Crystal record: VMoSe5 (I4mm)

VMoSe5 was modelled from TiMoO5 (I4mm; itself made from Ta2O5 by substitution) by replacing Ti by V, then replacing O by Se.

Method
Structure relaxed by PBE in the program GPAW. Relaxed separately: the machine-learned potential PET-MAD-S 1.6.

Computing times, on virtual CPUs of a shared server
Method | k-points | One run
PBE (GPAW) | 8×8×8 | 3.5 min on 8 CPUs
MS2 (VASP) | 8×8×8 | not given
PET-MAD-S 1.6 | n/a | under 1 s on 1 CPU
One run is the wall time to compute the 7-atom cell from scratch, at fixed geometry with those k-points, plus any analysis of its bands, orbitals and charges, which differs between methods.

A machine-learned potential finds that this structure, once disturbed, distorts and gains at least 205 meV per atom. The density of states is a broadened average over interpolated bands, and can be 20% or more from the value at the Fermi level itself.

Structure
data_VMoSe5
_symmetry_space_group_name_H-M 'I4mm'
_symmetry_Int_Tables_number 107
_cell_length_a 6.585
_cell_length_b 6.585
_cell_length_c 11.669
_cell_angle_alpha 90
_cell_angle_beta 90
_cell_angle_gamma 90
loop_
_atom_site_label
_atom_site_fract_x
_atom_site_fract_y
_atom_site_fract_z
Se1 0 0 0.9988
Se2 0.2536 0.2536 0.2496
V1 0 0 0.8036
Mo1 0 0 0.1992

Properties
Formation energy (eV/atom): PBE gives −0.060
Volume per atom (Å³): PBE gives 36.15, PET-MAD-S 1.6 gives 35.31
Density of states at E_F (states/eV per atom): PBE gives 0.71

It has no band gap in PBE, and the states at the Fermi level are mainly V d, Se p and Mo d. Local-orbital vdW-DF-C09 in the program SIESTA disagrees on the formation energy, giving 0.123 eV/atom.

Stability
At 0 K, PET-MAD-S 1.6 finds almost no stiffness against one strain.